Relaxed structures: MgGeO3

Hydrostatic pressure was applied to MgGeO3. The atoms and the lattice relaxed at each pressure.

MgGeO3 (I4/mcm), at 2.5 GPa, relaxed in PBE (VASP):
{"group": "I4/mcm", "cell": {"a": 5.156, "c": 7.365}, "sites": [["Ge", "4c", 0, 0, 0], ["Mg", "4b", 0, 0.5, 0.25], ["O", "4a", 0, 0, 0.25], ["O", "8h", 0.1714, 0.3286, 0]]}

MgGeO3 (I4/mcm), at 5 GPa, relaxed in PBE (VASP):
{"group": "I4/mcm", "cell": {"a": 5.13, "c": 7.345}, "sites": [["Ge", "4c", 0, 0, 0], ["Mg", "4b", 0, 0.5, 0.25], ["O", "4a", 0, 0, 0.25], ["O", "8h", 0.1712, 0.3288, 0]]}

MgGeO3 (I4/mcm), at 7.5 GPa, relaxed in PBE (VASP):
{"group": "I4/mcm", "cell": {"a": 5.106, "c": 7.327}, "sites": [["Ge", "4c", 0, 0, 0], ["Mg", "4b", 0, 0.5, 0.25], ["O", "4a", 0, 0, 0.25], ["O", "8h", 0.171, 0.329, 0]]}

MgGeO3 (I4/mcm), at 10 GPa, relaxed in PBE (VASP):
{"group": "I4/mcm", "cell": {"a": 5.083, "c": 7.309}, "sites": [["Ge", "4c", 0, 0, 0], ["Mg", "4b", 0, 0.5, 0.25], ["O", "4a", 0, 0, 0.25], ["O", "8h", 0.1708, 0.3292, 0]]}
